Relaxed structures: GeSe2

One point defect at a time was put into GeSe2: Ge vacancy; Se vacancy; O interstitial. The perfect cell has 24 atoms. Its lattice was held, and the atoms relaxed.

A neutral Se vacancy in GeSe2 (I-42d), 24-atom cell, relaxed in PBE (VASP):
23
Lattice="6.0698 -6.0698 0 -6.0698 -6.0698 0 -6.0698 0 -9.6517" pbc="T T T"
Ge -6.104 -6.136 -9.627
Ge -12.028 -6.021 -9.586
Se -4.64 -1.653 -8.514
Se -4.52 -7.466 -8.397
Se -7.525 -4.599 -8.441
Se -1.006 -4.55 -8.038
Ge -6.119 -3.058 -7.247
Ge -5.627 -9.029 -6.905
Se -1.672 -7.715 -6.147
Se -4.552 -4.433 -6.032
Se -7.432 -7.715 -5.918
Ge -3.477 -9.029 -5.16
Ge -2.986 -3.058 -4.818
Se -2.028 -10.619 -4.026
Se -4.585 -7.466 -3.667
Se 1.605 -7.722 -3.551
Se -1.58 -4.599 -3.623
Ge 2.923 -6.021 -2.479
Ge -3.001 -6.136 -2.438
Se -1.517 -7.584 -1.206
Se -4.429 -4.654 -1.177
Se 1.395 -4.654 -1.236
Se -1.517 -1.219 -1.206
